Tetragonal Be2SnPbP4 from first principles

Be2SnPbP4 was modelled from Be2SnSiP4 (I-4) by replacing Si by Pb.

How was it computed?
The geometry is from r2SCAN (VASP, 500 eV cutoff) under symmetry constraints. Single-point runs followed with the hybrid HSE06 (VASP).

Computing times, on virtual CPUs of a shared Intel Xeon server
Method | k-points | One run
r2SCAN (VASP) | 7×7×7 | 6.5 min on 1 CPU
SCAN0 (VASP) | 4×4×4 | 5.5 min on 16 CPUs
HSE06 (VASP) | 4×4×4 | 4.7 min on 16 CPUs
One run is the wall time to compute the 8-atom cell from scratch, at fixed geometry with those k-points, plus any analysis of its bands, orbitals and charges, which differs between methods.

Spin-orbit coupling is left out of the gap, though the crystal holds Pb. The formation energy's elemental references include orthorhombic P. A mobility here is the drift mobility that phonons alone allow, with no impurities, defects or alloy disorder; a Hall mobility can be 0.6 to 2 times that. It is from the Boltzmann equation at the r2SCAN geometry, with bands fitted to a separate HSE06 run and spin–orbit coupling added. The phonons and couplings are PBEsol's, as the program for them takes no meta-GGA. The phonons are adjusted to match the speeds of sound and zone-centre vibrations of r2SCAN (VASP), and PBEsol's permittivity is lowered by a rule tuned to measured ones. In tests with r2SCAN the mobility was 0.7 to 1.2 times the highest measured one for the purest crystals (Si, Ge, GaAs and InP). Across 33 crystals this ratio was typically 1.3, as it was with PBEsol, and between 0.8 and 5 in four cases out of five. A change of under about 10% can be numerical.

Where are the atoms?
The crystal is tetragonal, I-4 (No. 82), with a = 5.450 Å, c = 10.971 Å. Its sites are Be 2a (0, 0, 0), 2d (1/2, 0, 1/4); Pb 2c (0, 1/2, 1/4); P 8g (0.308, 0.242, 0.3778); Sn 2b (0, 0, 1/2).

What is known of its stability?
At 0 K, r2SCAN finds no imaginary vibration at the zone centre.

What does the calculation predict?
Property | Method and value
Band gap (eV) | r2SCAN gives 0.42, HSE06 gives 0.85
Formation energy (eV/atom) | r2SCAN gives −0.195
Volume per atom (Å³) | r2SCAN gives 20.37
Electron mobility at 300 K (mean over directions), in cm²/(V s) | r2SCAN gives 355

In r2SCAN the gap is indirect; the valence edge is mainly P p; the conduction edge is mainly P p and Pb s. SCAN0 typically makes a semiconductor's gap 0.7 eV too wide. The hybrid SCAN0 in the program VASP disagrees on the band gap, giving 1.49 eV. PBEsol in the program Quantum ESPRESSO disagrees on the band gap, giving 0.12 eV.